Crystal record: PdCoPt3Ni3 (Pmm2)

This crystal was derived from MnCoPt3Ni3 (Pmm2; itself made from Ni3Fe by substitution) by replacing Mn by Pd.

How was it computed?
PBE: plane-wave DFT (VASP), gave the structure
PET-OMat-S: machine-learned potential, relaxed for itself

Computing times, on virtual CPUs of a shared server
Method | k-points | One run
PBE (VASP) | 10×10×5 | 3.4 min on 16 CPUs
PET-OMat-S | n/a | under 1 s on 1 CPU
One run is the wall time to compute the 8-atom cell from scratch, at fixed geometry with those k-points, plus any analysis of its bands, orbitals and charges, which differs between methods.

The density of states is a broadened average over interpolated bands, and can be 20% or more from the value at the Fermi level itself. The spins were started parallel, and another order may lie lower.

Where are the atoms?
data_PdCoPt3Ni3
_symmetry_space_group_name_H-M 'Pmm2'
_symmetry_Int_Tables_number 25
_cell_length_a 3.761
_cell_length_b 3.814
_cell_length_c 7.485
_cell_angle_alpha 90
_cell_angle_beta 90
_cell_angle_gamma 90
loop_
_atom_site_label
_atom_site_fract_x
_atom_site_fract_y
_atom_site_fract_z
Pd1 0 0 0.5078
Co1 0 0 0.9925
Ni1 0.5 0.5 0.9943
Ni2 0.5 0.5 0.5047
Ni3 0.5 0 0.7628
Pt1 0.5 0 0.2373
Pt2 0 0.5 0.2393
Pt3 0 0.5 0.7612

What is known of its stability?
At 0 K, PET-OMat-S finds no imaginary vibration in a supercell of 32 atoms.

What does the calculation predict?
Formation energy (eV/atom): PBE gives −0.059, PET-OMat-S gives −0.064
Spin moment per atom (μB): PBE gives 0.70
Volume per atom (Å³): PBE gives 13.42, PET-OMat-S gives 13.35
Bulk modulus (GPa): PET-OMat-S gives 199
Density of states at E_F (states/eV per atom): PBE gives 1.38

It has no band gap in PBE, and the states at the Fermi level are mainly Ni d and Pt d.